Relaxed structures: W2IrPt

In W2IrPt, every Pt atom was replaced by Co or Ni. Each began in the structure of W2IrPt, and the atoms and the lattice relaxed within its symmetry.

W2IrPt (Pmmm), relaxed in WC (GPAW):
{"group": "Pmmm", "cell": {"a": 2.736, "b": 4.006, "c": 5.474}, "sites": [["Ir", "1f", 0.5, 0.5, 0], ["Pt", "1h", 0.5, 0.5, 0.5], ["W", "2q", 0, 0, 0.2425]]}

W2IrPt (Pmmm), relaxed in r2SCAN+rVV10 (our DFT code):
{"group": "Pmmm", "cell": {"a": 2.727, "b": 4.013, "c": 5.463}, "sites": [["Ir", "1f", 0.5, 0.5, 0], ["Pt", "1h", 0.5, 0.5, 0.5], ["W", "2q", 0, 0, 0.2423]]}

W2IrPt (Pmmm), relaxed in TM (VASP):
{"group": "Pmmm", "cell": {"a": 2.732, "b": 4.014, "c": 5.469}, "sites": [["Ir", "1f", 0.5, 0.5, 0], ["Pt", "1h", 0.5, 0.5, 0.5], ["W", "2q", 0, 0, 0.2429]]}

W2IrCo (Pmmm), relaxed in PBEsol (our DFT code):
{"group": "Pmmm", "cell": {"a": 2.711, "b": 3.798, "c": 5.369}, "sites": [["Co", "1h", 0.5, 0.5, 0.5], ["Ir", "1f", 0.5, 0.5, 0], ["W", "2q", 0, 0, 0.2582]]}

W2IrCo (Pmmm), relaxed in WC (GPAW):
{"group": "Pmmm", "cell": {"a": 2.716, "b": 3.807, "c": 5.384}, "sites": [["Co", "1h", 0.5, 0.5, 0.5], ["Ir", "1f", 0.5, 0.5, 0], ["W", "2q", 0, 0, 0.2582]]}

W2IrCo (Pmmm), relaxed in r2SCAN+rVV10 (our DFT code):
{"group": "Pmmm", "cell": {"a": 2.714, "b": 3.803, "c": 5.371}, "sites": [["Co", "1h", 0.5, 0.5, 0.5], ["Ir", "1f", 0.5, 0.5, 0], ["W", "2q", 0, 0, 0.2586]]}

W2IrCo (Pmmm), relaxed in TM (VASP):
{"group": "Pmmm", "cell": {"a": 2.719, "b": 3.81, "c": 5.385}, "sites": [["Co", "1h", 0.5, 0.5, 0.5], ["Ir", "1f", 0.5, 0.5, 0], ["W", "2q", 0, 0, 0.258]]}

W2IrCo (Pmmm), relaxed in LDA (SIESTA):
{"group": "Pmmm", "cell": {"a": 2.698, "b": 3.767, "c": 5.34}, "sites": [["Co", "1h", 0.5, 0.5, 0.5], ["Ir", "1f", 0.5, 0.5, 0], ["W", "2q", 0, 0, 0.2588]]}

W2IrNi (Pmmm), relaxed in r2SCAN (our DFT code):
{"group": "Pmmm", "cell": {"a": 2.725, "b": 3.875, "c": 5.335}, "sites": [["Ir", "1f", 0.5, 0.5, 0], ["Ni", "1h", 0.5, 0.5, 0.5], ["W", "2q", 0, 0, 0.2554]]}

W2IrNi (Pmmm), relaxed in WC (GPAW):
{"group": "Pmmm", "cell": {"a": 2.717, "b": 3.868, "c": 5.335}, "sites": [["Ir", "1f", 0.5, 0.5, 0], ["Ni", "1h", 0.5, 0.5, 0.5], ["W", "2q", 0, 0, 0.2552]]}

W2IrNi (Pmmm), relaxed in r2SCAN+rVV10 (our DFT code):
{"group": "Pmmm", "cell": {"a": 2.717, "b": 3.864, "c": 5.321}, "sites": [["Ir", "1f", 0.5, 0.5, 0], ["Ni", "1h", 0.5, 0.5, 0.5], ["W", "2q", 0, 0, 0.2554]]}

W2IrNi (Pmmm), relaxed in TM (VASP):
{"group": "Pmmm", "cell": {"a": 2.722, "b": 3.868, "c": 5.336}, "sites": [["Ir", "1f", 0.5, 0.5, 0], ["Ni", "1h", 0.5, 0.5, 0.5], ["W", "2q", 0, 0, 0.2551]]}

W2IrNi (Pmmm), relaxed in LDA (SIESTA):
{"group": "Pmmm", "cell": {"a": 2.698, "b": 3.826, "c": 5.293}, "sites": [["Ir", "1f", 0.5, 0.5, 0], ["Ni", "1h", 0.5, 0.5, 0.5], ["W", "2q", 0, 0, 0.2558]]}

W2IrNi (Pmmm), held on the lattice of W2IrPt, relaxed in r2SCAN (our DFT code):
{"group": "Pmmm", "cell": {"a": 2.734, "b": 4.024, "c": 5.479}, "sites": [["Ir", "1f", 0.5, 0.5, 0], ["Ni", "1h", 0.5, 0.5, 0.5], ["W", "2q", 0, 0, 0.2533]]}

W2IrNi (Pmmm), held on the lattice of W2IrPt, relaxed in PBEsol (our DFT code):
{"group": "Pmmm", "cell": {"a": 2.727, "b": 4.001, "c": 5.46}, "sites": [["Ir", "1f", 0.5, 0.5, 0], ["Ni", "1h", 0.5, 0.5, 0.5], ["W", "2q", 0, 0, 0.253]]}

W2IrNi (Pmmm), held on the lattice of W2IrPt, relaxed in WC (GPAW):
{"group": "Pmmm", "cell": {"a": 2.736, "b": 4.006, "c": 5.474}, "sites": [["Ir", "1f", 0.5, 0.5, 0], ["Ni", "1h", 0.5, 0.5, 0.5], ["W", "2q", 0, 0, 0.2534]]}

W2IrNi (Pmmm), held on the lattice of W2IrPt, relaxed in r2SCAN+rVV10 (our DFT code):
{"group": "Pmmm", "cell": {"a": 2.727, "b": 4.013, "c": 5.463}, "sites": [["Ir", "1f", 0.5, 0.5, 0], ["Ni", "1h", 0.5, 0.5, 0.5], ["W", "2q", 0, 0, 0.2534]]}

W2IrNi (Pmmm), held on the lattice of W2IrPt, relaxed in TM (VASP):
{"group": "Pmmm", "cell": {"a": 2.732, "b": 4.014, "c": 5.469}, "sites": [["Ir", "1f", 0.5, 0.5, 0], ["Ni", "1h", 0.5, 0.5, 0.5], ["W", "2q", 0, 0, 0.2531]]}

W2IrNi (Pmmm), held on the lattice of W2IrPt, relaxed in LDA (SIESTA):
{"group": "Pmmm", "cell": {"a": 2.713, "b": 3.977, "c": 5.429}, "sites": [["Ir", "1f", 0.5, 0.5, 0], ["Ni", "1h", 0.5, 0.5, 0.5], ["W", "2q", 0, 0, 0.2539]]}
